Relaxed structures from a DFT study of interstitial B in In2O3 (Ia-3)

They can include metastable forms, forms that only their symmetry keeps from distorting, and reference structures, such as a clean host or a free molecule. Many lattices were held, and may come from another functional.

A supercell with the defect (1 B, 32 In and 48 O atoms, charge +3), relaxed in r2SCAN:
81
Lattice="0 0 -10.1756 0 10.1756 0 10.1756 0 0" pbc="T T T"
O 3.758 1.342 -9.213
O 6.496 3.765 -9.215
O 1.445 6.486 -9.207
O 8.753 8.768 -9.217
O 4.134 8.719 -8.852
O 6.574 1.036 -8.808
O 0.935 3.677 -8.837
O 3.717 4.105 -8.754
O 8.82 6.001 -8.779
O 6.057 6.503 -8.83
O 9.802 0.932 -8.462
O 1.304 9.358 -8.545
In 5.102 2.593 -7.979
In 10.142 7.49 -8.018
B 0.484 0 -7.633
In 3.131 0 -7.632
In 7.943 0.001 -7.632
In 2.211 5.088 -7.632
In 7.273 5.088 -7.632
In 5.102 7.583 -7.285
In 10.141 2.686 -7.245
O 9.802 9.244 -6.803
O 1.304 0.818 -6.719
O 8.82 4.176 -6.485
O 3.717 6.071 -6.51
O 6.575 9.141 -6.456
O 4.135 1.457 -6.412
O 6.057 3.673 -6.434
O 0.935 6.498 -6.426
O 1.446 3.69 -6.056
O 3.758 8.835 -6.051
O 8.752 1.409 -6.047
O 6.496 6.411 -6.048
In 5.123 0.019 -5.06
In 2.603 2.237 -5.061
In 7.614 2.919 -5.068
In 0.022 5.08 -5.054
In 5.064 5.089 -5.084
In 2.545 7.318 -5.088
In 10.12 0.1 -4.932
In 7.477 7.878 -4.921
O 6.528 1.346 -4.11
O 3.665 3.77 -4.108
O 8.758 6.441 -4.124
O 1.408 8.865 -4.098
O 1.018 1.48 -3.774
O 4.111 6.53 -3.752
O 3.753 0.983 -3.675
O 9.212 3.669 -3.727
O 6.429 4.128 -3.66
O 1.358 6.065 -3.67
O 6.004 8.765 -3.699
O 8.788 9.176 -3.707
In 5.075 2.573 -2.902
In 0.029 7.602 -2.894
In 2.252 0 -2.544
In 7.26 0 -2.544
In 2.891 5.088 -2.544
In 7.972 5.088 -2.544
In 0.029 2.574 -2.196
In 5.075 7.603 -2.186
O 8.788 1 -1.382
O 6.004 1.41 -1.389
O 1.358 4.11 -1.417
O 6.43 6.048 -1.428
O 9.213 6.507 -1.362
O 3.753 9.193 -1.414
O 4.111 3.647 -1.337
O 1.017 8.696 -1.315
O 1.41 1.311 -0.991
O 8.758 3.735 -0.965
O 3.666 6.406 -0.981
O 6.528 8.83 -0.977
In 7.477 2.298 -0.168
In 10.12 10.076 -0.157
In 2.545 2.858 0
In 0.022 5.096 -0.035
In 5.064 5.087 -0.004
In 7.615 7.257 -0.02
In 2.603 7.938 -0.028
In 5.123 10.157 -0.029

A supercell with the defect (1 B, 64 In and 96 O atoms, charge +3), relaxed in r2SCAN:
161
Lattice="-10.1756 -10.1756 0 -10.1756 0 -10.1756 0 -10.1756 -10.1756" pbc="T T T"
O -11.585 -11.514 -19.373
O -14.295 -13.815 -19.008
O -16.605 -16.222 -18.926
In -13.071 -15.216 -17.798
In -12.367 -10.176 -17.808
In -10.166 -7.637 -17.477
In -15.251 -12.735 -17.445
O -16.639 -14.269 -16.686
O -13.922 -11.138 -16.693
O -8.807 -9.205 -16.687
O -16.199 -18.934 -16.618
O -14.293 -16.657 -16.612
O -11.138 -11.607 -16.589
O -18.921 -16.609 -16.243
O -13.847 -13.909 -16.216
O -11.585 -8.838 -16.242
In -15.262 -20.329 -15.26
In -15.286 -15.245 -15.254
In -17.836 -13.04 -15.268
In -12.705 -12.373 -15.258
In -10.163 -10.175 -15.261
In -7.627 -7.97 -15.267
In -10.173 -5.117 -15.261
In -12.751 -17.421 -15.242
In -10.162 -15.241 -15.233
In -15.233 -10.184 -15.236
O -13.838 -19.005 -14.297
O -16.697 -16.599 -14.295
O -11.598 -13.912 -14.283
O -8.73 -11.523 -14.274
O -13.823 -8.836 -14.282
O -11.137 -16.685 -13.921
O -19.018 -14.289 -13.851
O -16.265 -13.82 -13.923
O -14.276 -11.62 -13.915
O -9.206 -8.75 -13.912
O -11.149 -6.514 -13.905
O -13.933 -16.221 -13.831
O -8.81 -14.291 -13.833
O -11.488 -11.131 -13.79
O -6.427 -9.19 -13.842
In -15.272 -17.792 -13.059
In -10.162 -12.739 -13.068
In -17.476 -15.264 -12.72
In -12.379 -15.264 -12.72
In -13.076 -10.204 -12.724
In -7.95 -10.168 -12.733
In -2.9 -10.148 -12.716
In -12.378 -5.088 -12.72
In -10.162 -17.789 -12.371
In -15.272 -12.736 -12.381
In -5.09 -12.734 -12.357
In -10.162 -7.62 -12.377
O -11.488 -19.397 -11.649
O -8.81 -16.237 -11.607
O -13.933 -14.307 -11.609
O -16.603 -11.162 -11.597
O -6.426 -11.144 -11.597
O -14.359 -8.781 -11.559
O -8.842 -6.063 -11.589
O -11.138 -13.843 -11.519
O -9.157 -11.658 -11.48
O -19.381 -11.601 -11.528
O -11.589 -9.163 -11.514
O -4.101 -8.732 -11.524
O -6.089 -6.532 -11.516
O -11.15 -3.663 -11.535
O -11.598 -16.616 -11.156
O -6.503 -13.938 -11.158
O -3.648 -11.516 -11.158
O -16.697 -13.929 -11.145
O -13.837 -11.523 -11.143
O -8.786 -8.869 -11.148
O -11.602 -6.431 -11.137
In -10.244 -10.277 -10.334
In -12.893 -7.871 -10.341
In -7.606 -17.47 -10.18
In -10.162 -15.286 -10.207
In -5.091 -15.244 -10.169
In -12.751 -13.107 -10.198
In -17.803 -12.382 -10.173
In -7.575 -12.411 -10.208
In -20.338 -10.177 -10.179
In -15.261 -10.198 -10.18
In -5.057 -10.168 -10.204
In -2.53 -7.979 -10.181
In -7.66 -7.312 -10.172
In -10.173 -5.059 -10.179
In -5.11 -5.107 -10.186
In -12.707 -2.874 -10.172
O -8.736 -13.868 -9.214
O -11.615 -11.591 -9.219
O -16.628 -8.826 -9.202
O -6.487 -8.84 -9.222
O -13.846 -6.4 -9.198
O -3.672 -6.443 -9.224
O -8.745 -3.743 -9.197
O -6.076 -11.639 -8.858
O -0.963 -8.746 -8.85
O -9.188 -16.672 -8.84
O -11.534 -14.361 -8.776
O -14.294 -13.87 -8.828
O -16.198 -11.594 -8.822
O -13.782 -9.131 -8.806
O -9.263 -6.52 -8.832
O -6.463 -6.084 -8.754
O -11.519 -4.107 -8.752
O -8.807 -0.972 -8.753
O -3.747 -9.214 -8.747
O -8.898 -10.994 -8.542
O -10.574 -9.246 -8.459
In -10.218 -12.862 -8.032
In -15.263 -7.598 -7.963
In -5.076 -7.617 -7.994
In -10.166 -2.54 -7.963
In -7.971 -15.271 -7.624
In -17.446 -10.176 -7.632
In -12.427 -10.176 -7.632
B -9.716 -10.176 -7.631
In -7.059 -10.176 -7.632
In -7.971 -5.081 -7.64
In -2.895 -5.136 -7.642
In -5.087 -2.579 -7.301
In -10.218 -7.49 -7.232
O -10.574 -11.107 -6.804
O -8.898 -9.358 -6.721
O -13.782 -11.221 -6.458
O -1.343 -6.07 -6.512
O -11.534 -5.991 -6.488
O -6.43 -4.13 -6.514
O -9.263 -13.832 -6.432
O -6.076 -8.714 -6.406
O -4.119 -6.536 -6.431
O -9.188 -3.68 -6.424
O -8.736 -6.484 -6.05
O -3.67 -3.776 -6.067
O -6.452 -1.351 -6.062
O -6.487 -11.512 -6.042
O -11.614 -8.761 -6.045
In -7.575 -7.941 -5.056
In -2.531 -7.302 -5.092
In -5.091 -5.108 -5.095
In -7.606 -2.882 -5.084
In -10.243 -10.075 -4.929
In -2.717 -2.305 -4.923
O -8.786 -11.483 -4.116
O -6.503 -6.414 -4.106
O -1.427 -3.746 -4.127
O -9.158 -8.694 -3.784
O -11.589 -11.189 -3.75
O -6.426 -9.208 -3.667
O -3.734 -6.064 -3.667
O -6.034 -3.665 -3.747
O -4.183 -1.395 -3.705
In -10.162 -12.732 -2.886
In -5.09 -7.619 -2.908
In -7.95 -10.185 -2.531
In -7.273 -5.088 -2.544
O -3.734 -4.113 -1.421
O -6.034 -6.512 -1.341
O -8.73 -8.829 -0.99

A supercell with the defect (1 B, 32 In and 48 O atoms, charge +3), relaxed in HSE06:
81
Lattice="0 0 -10.1514 0 10.1514 0 10.1514 0 0" pbc="T T T"
O 3.751 1.338 -9.188
O 6.476 3.754 -9.193
O 1.441 6.471 -9.187
O 8.734 8.746 -9.197
O 6.564 1.034 -8.79
O 0.932 3.67 -8.813
O 8.798 5.991 -8.756
O 6.043 6.486 -8.807
O 4.117 8.699 -8.831
O 3.705 4.093 -8.735
O 1.298 9.339 -8.523
O 9.778 0.929 -8.438
In 5.087 2.588 -7.961
In 10.122 7.474 -8.006
In 3.119 -0.001 -7.614
In 7.926 -0.001 -7.614
In 2.202 5.075 -7.614
In 7.253 5.075 -7.614
B 0.478 10.15 -7.614
In 5.087 7.563 -7.267
In 10.121 2.676 -7.222
O 9.778 9.221 -6.79
O 1.298 0.811 -6.705
O 8.798 4.159 -6.472
O 3.705 6.057 -6.493
O 4.118 1.451 -6.397
O 6.043 3.663 -6.42
O 0.932 6.48 -6.415
O 6.564 9.116 -6.438
O 8.734 1.404 -6.031
O 1.441 3.679 -6.041
O 6.476 6.396 -6.035
O 3.751 8.812 -6.04
In 7.596 2.91 -5.057
In 5.051 5.076 -5.072
In 2.538 7.297 -5.076
In 5.107 0.019 -5.047
In 2.597 2.234 -5.043
In 0.016 5.07 -5.045
In 10.096 0.094 -4.922
In 7.45 7.858 -4.904
O 6.508 1.341 -4.1
O 3.658 3.761 -4.095
O 8.733 6.428 -4.112
O 1.404 8.839 -4.082
O 1.012 1.472 -3.768
O 3.741 0.982 -3.666
O 9.188 3.663 -3.719
O 6.415 4.113 -3.653
O 1.351 6.05 -3.664
O 4.098 6.511 -3.742
O 5.988 8.745 -3.688
O 8.764 9.152 -3.702
In 5.062 2.567 -2.897
In 0.027 7.581 -2.886
In 2.244 -0.001 -2.538
In 7.241 -0.001 -2.538
In 2.882 5.075 -2.538
In 7.953 5.075 -2.538
In 0.027 2.568 -2.191
In 5.062 7.583 -2.18
O 8.765 0.998 -1.375
O 5.988 1.404 -1.389
O 1.351 4.099 -1.412
O 6.415 6.037 -1.424
O 9.188 6.487 -1.358
O 3.741 9.168 -1.412
O 4.098 3.639 -1.335
O 1.012 8.678 -1.308
O 1.405 1.311 -0.994
O 8.733 3.722 -0.965
O 3.659 6.389 -0.982
O 6.508 8.809 -0.976
In 7.449 2.292 -0.173
In 10.096 10.056 -0.155
In 2.538 2.854 -0.001
In 0.016 5.08 -0.032
In 5.051 5.075 -0.005
In 7.596 7.24 -0.02
In 2.597 7.915 -0.034
In 5.107 10.131 -0.03

A supercell with the defect (1 B, 32 In and 48 O atoms, charge +3), relaxed in PBEsol:
81
Lattice="0 0 -10.1698 0 10.1698 0 10.1698 0 0" pbc="T T T"
O 3.754 1.341 -9.206
O 6.491 3.762 -9.208
O 1.444 6.48 -9.203
O 8.746 8.765 -9.211
O 6.565 1.036 -8.806
O 0.938 3.677 -8.83
O 3.715 4.101 -8.751
O 8.813 5.999 -8.776
O 6.054 6.497 -8.825
O 4.128 8.713 -8.849
O 9.79 0.933 -8.458
O 1.299 9.35 -8.543
In 5.098 2.59 -7.976
In 10.137 7.486 -8.017
In 3.124 -0.001 -7.628
In 7.934 0 -7.628
In 2.207 5.084 -7.628
In 7.267 5.084 -7.628
B 0.476 10.169 -7.629
In 5.097 7.578 -7.28
In 10.137 2.682 -7.238
O 9.79 9.236 -6.798
O 1.299 0.818 -6.715
O 8.813 4.17 -6.48
O 3.715 6.068 -6.504
O 4.129 1.456 -6.407
O 6.054 3.672 -6.43
O 0.938 6.49 -6.425
O 6.565 9.133 -6.45
O 1.445 3.688 -6.052
O 3.754 8.828 -6.05
O 8.745 1.404 -6.044
O 6.491 6.407 -6.047
In 5.118 0.019 -5.06
In 2.601 2.235 -5.056
In 7.609 2.917 -5.066
In 0.021 5.076 -5.052
In 5.061 5.086 -5.081
In 2.542 7.311 -5.086
In 10.111 0.099 -4.928
In 7.47 7.875 -4.917
O 6.52 1.345 -4.106
O 3.665 3.768 -4.104
O 8.753 6.436 -4.121
O 1.403 8.858 -4.095
O 1.018 1.477 -3.77
O 3.749 0.982 -3.675
O 9.204 3.668 -3.726
O 6.425 4.124 -3.66
O 1.356 6.063 -3.67
O 4.105 6.524 -3.749
O 5.998 8.761 -3.697
O 8.78 9.167 -3.703
In 5.072 2.571 -2.903
In 0.026 7.597 -2.894
In 2.245 -0.001 -2.543
In 7.253 -0.001 -2.543
In 2.889 5.084 -2.543
In 7.969 5.084 -2.543
In 0.026 2.571 -2.193
In 5.072 7.597 -2.183
O 8.781 1.001 -1.382
O 5.998 1.406 -1.389
O 1.356 4.106 -1.415
O 6.426 6.044 -1.426
O 9.205 6.501 -1.36
O 3.749 9.186 -1.412
O 4.105 3.645 -1.337
O 1.018 8.691 -1.316
O 1.404 1.31 -0.991
O 8.753 3.732 -0.966
O 3.666 6.4 -0.982
O 6.521 8.823 -0.978
In 7.47 2.294 -0.169
In 10.111 10.069 -0.158
In 2.541 2.858 0
In 0.021 5.091 -0.034
In 5.061 5.082 -0.005
In 7.61 7.251 -0.02
In 2.601 7.932 -0.03
In 5.117 10.149 -0.026
